Relaxed structures: Ge3Si2

In Ge3Si2, a fraction x of the Ge atoms was replaced by Sn. Every composition used one cell of 20 atoms with 12 of these sites, and the atoms and the lattice relaxed.

Ge3Si2 (Imm2), relaxed in r2SCAN (VASP):
{"group": "Imm2", "cell": {"a": 3.938, "b": 3.94, "c": 27.849}, "sites": [["Ge", "2a", 0, 0, 0.4006], ["Ge", "2a", 0, 0, 0.5993], ["Ge", "2a", 0, 0, 0.8018], ["Ge", "2b", 0, 0.5, 0.0476], ["Ge", "2b", 0, 0.5, 0.2498], ["Ge", "2b", 0, 0.5, 0.651], ["Si", "2a", 0, 0, 0.2004], ["Si", "2a", 0, 0, 0.998], ["Si", "2b", 0, 0.5, 0.4505], ["Si", "2b", 0, 0.5, 0.851]]}

SnGe2Si2 (P1), relaxed in PBEsol (VASP) (doubtful: it relaxed to a cell whose proportions differ from the given one's by over 8%):
20
Lattice="-4.0656 4.0616 -0.0006 -4.0649 -4.0608 -0.0001 -2.0312 -2.0313 14.3364" pbc="T T T"
Si -3.973 -0.024 0.118
Si -0.091 0.029 0.08
Si -4.147 -2.052 1.404
Si -3.981 2.058 1.35
Ge -6.111 -1.988 2.818
Sn -6.08 1.986 2.839
Si -2.134 0.098 4.215
Si -6.002 -0.103 4.325
Sn -4.109 -4.042 5.695
Ge -4.024 -0.017 5.711
Ge -4.037 -1.951 7.247
Ge -4.091 1.95 7.185
Si -6.126 -1.939 8.526
Si -6.067 1.939 8.57
Sn -6.082 -4.052 9.996
Ge -6.113 -0.008 9.988
Ge -3.971 -3.968 11.489
Ge -4.158 -0.095 11.49
Sn -8.121 -2.015 12.983
Ge -4.069 -2.049 12.992

Sn3Ge3Si4 (Imm2), relaxed in r2SCAN (VASP):
{"group": "Imm2", "cell": {"a": 4.117, "b": 4.125, "c": 29.398}, "sites": [["Ge", "2a", 0, 0, 0.1953], ["Ge", "2b", 0, 0.5, 0.3476], ["Ge", "2b", 0, 0.5, 0.9568], ["Si", "2a", 0, 0, 0.0019], ["Si", "2a", 0, 0, 0.8026], ["Si", "2b", 0, 0.5, 0.1506], ["Si", "2b", 0, 0.5, 0.5451], ["Sn", "2a", 0, 0, 0.4022], ["Sn", "2a", 0, 0, 0.5979], ["Sn", "2b", 0, 0.5, 0.7501]]}

Sn3Ge3Si4 (started in Imm2), relaxed in PBEsol (VASP) (doubtful: it relaxed to a cell whose proportions differ from the given one's by over 8%):
{"group": "C2", "cell": {"a": 5.816, "b": 29.319, "c": 4.108, "beta": 134.92}, "sites": [["Ge", "2a", 0, 0.8048, 0], ["Ge", "2b", 0, 0.1524, 0.5], ["Ge", "2b", 0, 0.5431, 0.5], ["Si", "2a", 0, 0.1974, 0], ["Si", "2a", 0, 0.9981, 0], ["Si", "2b", 0, 0.3495, 0.5], ["Si", "2b", 0, 0.955, 0.5], ["Sn", "2a", 0, 0.4022, 0], ["Sn", "2a", 0, 0.5977, 0], ["Sn", "2b", 0, 0.7499, 0.5]]}
